Hexagonal K2Be2AsP from first principles

K2Be2AsP was built from Na2Be2AsSb (P-6m2; itself made from NaBeSb by substitution) by replacing Na by K, then replacing Sb by P.

Method
We optimised the atoms and lattice with plane-wave PBEsol in VASP, keeping the symmetry. We then ran the hybrid HSE06@PBE (GPAW) on the result. For comparison we relaxed it with the machine-learned potential PET-OMAD-S and SCAN (GPAW).

Computing times, on virtual CPUs of a shared server
Method | k-points | One run
PBEsol (VASP) | 7×7×3 | not given
SCAN (GPAW) | 7×7×3 | 1.9 min on 2 CPUs
HSE06@PBE (GPAW) | 4×4×2 | 36 s on 2 CPUs
PET-OMAD-S | n/a | under 1 s on 1 CPU
One run is the wall time to compute the 6-atom cell from scratch, at fixed geometry with those k-points, plus any analysis of its bands, orbitals and charges, which differs between methods.

The formation energy's elemental references include orthorhombic P.

Properties
Property | Method and value
Band gap (eV) | PBEsol gives 0.79, HSE06@PBE gives 1.61, SCAN gives 1.15
Formation energy (eV/atom) | PBEsol gives −0.394, PET-OMAD-S gives −0.405
Volume per atom (Å³) | PBEsol gives 21.34, PET-OMAD-S gives 21.23, SCAN gives 21.57
Bulk modulus (GPa) | PBEsol gives 45, PET-OMAD-S gives 43
Harmonic-mean electron mass (m_e) | PBEsol gives 0.422
Harmonic-mean hole mass (m_e) | PBEsol gives 0.36
Shear modulus (GPa) | PBEsol gives 34, PET-OMAD-S gives 35
Highest TO phonon at Γ (cm⁻¹) | PBEsol gives 588, PET-OMAD-S gives 578

In PBEsol the gap is indirect; the valence edge is mainly As p; the conduction edge is mainly Be p and K d.

Stability
At 0 K, PBEsol finds no imaginary vibration at the zone centre.

Structure
The crystal is hexagonal (P-6m2). Its primitive cell in extended XYZ format, in Å:
6
Lattice="3.7965 0 0 -1.8983 3.2879 0 0 0 10.2559" pbc="T T T"
Be 0 2.192 5.128
Be 1.898 1.096 0
K 0 0 2.595
K 0 0 7.661
As 0 2.192 0
P 1.898 1.096 5.128